Relaxed structures: K2GeAs2

The amount of Se in K2GeAs2 was varied, by putting it in place of one As atom in cells of 20 and 10 atoms. In each cell the atoms and the lattice relaxed.

Se substituting for As in K2GeAs2 (Ibam), 12.5% Se, spin-polarized, relaxed in PBEsol (GPAW):
20
Lattice="3.4818 -6.6223 -3.2237 -3.4534 -6.6442 3.2985 -6.9839 0.0519 -6.5745" pbc="T T T"
As -5.767 -5.133 -6.59
K -5.799 -1.793 -6.583
K -4.665 -8.456 -6.483
K -2.349 -4.67 -6.455
Ge -7.012 -6.508 -4.961
Ge 0.007 -6.642 -4.871
K -4.669 -4.763 -3.275
As -4.705 -1.391 -3.295
As -2.248 -11.864 -3.196
K -2.318 -8.525 -3.235
Se -5.617 -8.043 -3.178
As 1.254 -8.015 -3.246
As -1.233 -5.273 -3.236
As -8.176 -5.164 -3.232
Ge -6.989 -6.57 -1.591
Ge 0.023 -6.65 -1.609
K -2.346 -4.721 -0.058
K -4.615 -8.543 0.032
As -1.218 -8.033 0.008
K -1.114 -11.39 0.056

Se substituting for As in K2GeAs2 (Ibam), 25% Se, relaxed in PBEsol (GPAW):
10
Lattice="0 0 6.5215 6.9998 -0.0291 0 3.4723 6.6055 3.2607" pbc="T T T"
Ge 3.457 0.025 1.662
As 4.763 1.372 3.261
K 1.127 1.951 3.261
K 4.65 4.72 3.261
Se 8.355 5.177 3.261
Ge 3.457 0.025 4.859
As 2.189 1.375 6.521
K 5.809 1.8 6.521
K 9.312 4.684 6.521
As 5.77 5.148 6.521
